Relaxed structures: NO2

In NO2 at 4.5 GPa, every O atom was replaced by S or Se. Each began in the structure of NO2, and the atoms and the lattice relaxed at 4.5 GPa within its symmetry.

NO2 (P-1), at 4.5 GPa, relaxed in LDA (CP2K):
{"group": "P-1", "cell": {"a": 3.612, "b": 3.623, "c": 4.759, "alpha": 101.68, "beta": 99.4, "gamma": 95.81}, "sites": [["N", "2i", 0.0266, 0.3849, 0.328], ["O", "2i", 0.1905, 0.9005, 0.7679], ["O", "2i", 0.268, 0.5524, 0.2392]]}

NS2 (P-1), at 4.5 GPa, relaxed in HSE06+D3 (VASP):
{"group": "P-1", "cell": {"a": 3.956, "b": 4.145, "c": 5.922, "alpha": 78.53, "beta": 89.75, "gamma": 77.93}, "sites": [["N", "2i", 0.0186, 0.4081, 0.6208], ["S", "2i", 0.2368, 0.8514, 0.2832], ["S", "2i", 0.3203, 0.4601, 0.7923]]}

NS2 (P-1), at 4.5 GPa, relaxed in rVV10 (our DFT code):
{"group": "P-1", "cell": {"a": 4.06, "b": 4.067, "c": 6.006, "alpha": 101.86, "beta": 90.34, "gamma": 101.12}, "sites": [["N", "2i", 0.0268, 0.6078, 0.6241], ["S", "2i", 0.2404, 0.1392, 0.2779], ["S", "2i", 0.3192, 0.5277, 0.7951]]}

NS2 (P-1), at 4.5 GPa, relaxed in r2SCAN+D3(BJ) (our DFT code):
{"group": "P-1", "cell": {"a": 3.998, "b": 4.056, "c": 5.922, "alpha": 78.88, "beta": 89.67, "gamma": 78.71}, "sites": [["N", "2i", 0.0216, 0.3999, 0.6226], ["S", "2i", 0.2434, 0.857, 0.2811], ["S", "2i", 0.3171, 0.4685, 0.7944]]}

NS2 (P-1), at 4.5 GPa, relaxed in LDA (CP2K):
{"group": "P-1", "cell": {"a": 3.982, "b": 4.027, "c": 5.771, "alpha": 77.37, "beta": 89.85, "gamma": 76.18}, "sites": [["N", "2i", 0.0252, 0.3975, 0.6257], ["S", "2i", 0.2233, 0.8728, 0.2746], ["S", "2i", 0.3227, 0.4617, 0.8014]]}
